ZrTi3NbN5 (I4mm)

This crystal was built from ZrTi3VN5 (I4mm; itself made from TiN by substitution) by replacing V by Nb.

The geometry is from PBE (420 eV cutoff) under symmetry constraints. Values from the machine-learned potential MACE-MPA-0 follow a separate relaxation.

Computing times, on virtual CPUs of a shared Intel Xeon (Granite Rapids) server
Method | k-points | One run
PBE | 9×9×9 | 88 s on 1 CPU
r2SCAN | 9×9×9 | 2.1 min on 1 CPU
HSE06 | 5×5×5 | 2.9 min on 2 CPUs
MACE-MPA-0 | n/a | under 1 s on 1 CPU
One run is the wall time to compute the 10-atom cell from scratch, at fixed geometry with those k-points, plus any analysis of its bands, orbitals and charges, which differs between methods.

The density of states is a broadened average over interpolated bands, and can be 20% or more from the value at the Fermi level itself.

The crystal is tetragonal, I4mm (No. 107), with a = 3.093 Å, c = 21.779 Å. Its sites are N 2a (0, 0, 0.8950), 2a (0, 0, 0.2968), 2a (0, 0, 0.7009), 2a (0, 0, 0.1039), 2a (0, 0, 0.5037); Ti 2a (0, 0, 0.7963), 2a (0, 0, 0.2003), 2a (0, 0, 0.6063); Nb 2a (0, 0, 0.3959); Zr 2a (0, 0, 0.0009).

Property | PBE | MACE-MPA-0
Formation energy (eV/atom) | −1.532 | −1.576
Volume per atom (Å³) | 10.42 | 10.51
Bulk modulus (GPa) | n/a | 258
Density of states at E_F (states/eV per atom) | 0.41 | n/a

It has no band gap in PBE, and the states at the Fermi level are mainly Ti d and Nb d.

At 0 K, MACE-MPA-0 finds no imaginary vibration in a supercell of 40 atoms.